Computed properties of Sr4P2ClBr (P2/m)

The starting structure is a calculated one, made by putting other elements into a structure from the Materials Project or the Crystallography Open Database and relaxing it with the learned potential PET-OMat.

How was it computed?
Our DFT code relaxed the cell in r2SCAN, with our DFT code's soft PAW datasets, plane waves to 500 eV, Gaussian smearing of 0.02 eV. That geometry also served for the hybrid HSE06 (Quantum ESPRESSO). A copy was also relaxed with PBEsol (our DFT code).

Computing times, on virtual CPUs of a shared AMD EPYC server
Method | k-points | One run
r2SCAN (our DFT code) | 3×6×3 | 38 s on 1 CPU
PBEsol (our DFT code) | 3×6×3 | 24 s on 1 CPU
r2SCAN+D3(BJ)-ATM (our DFT code) | 3×6×3 | 26 s on 1 CPU
HSE06 (Quantum ESPRESSO) | 2×3×2 | not given
DSH (VASP) | 2×3×2 | not given
One run is the wall time to compute the 8-atom cell from scratch, at fixed geometry with those k-points, plus any analysis of its bands, orbitals and charges, which differs between methods. One run of DSH (VASP) leaves out the run for its permittivity.

The formation energy's elemental references include the Br2 molecule and orthorhombic P.

What does the calculation predict?
Property | Method and value
Band gap (eV) | r2SCAN gives 1.81, HSE06 gives 2.24, PBEsol gives 1.35
Formation energy (eV/atom) | r2SCAN gives −1.912, PBEsol gives −1.680
Volume per atom (Å³) | r2SCAN gives 31.06, PBEsol gives 29.85
Mean static permittivity | r2SCAN gives 12.0, PBEsol gives 13.6

In r2SCAN the gap is direct; the valence edge is mainly P p; the conduction edge is mainly Sr d. The hybrid DSH in the program VASP disagrees on the band gap, giving 2.88 eV.

What is known of its stability?
At 0 K, r2SCAN finds no imaginary vibration at the zone centre.

Where are the atoms?
The crystal is monoclinic (P2/m). Its primitive cell in JSON:
{"lattice_angstrom": [[7.7045, 0.0, 0.0018], [0.0, 4.4481, 0.0], [-2.5701, 0.0, 7.2502]], "species": ["P", "P", "Cl", "Br", "Sr", "Sr", "Sr", "Sr"], "fractional": [[0.0, 0.0, 0.0], [0.5, 0.5, 0.0], [0.5, 0.0, 0.5], [0.0, 0.5, 0.5], [0.2644, 0.0, 0.7876], [0.7356, 0.0, 0.2124], [0.24, 0.5, 0.2142], [0.76, 0.5, 0.7858]]}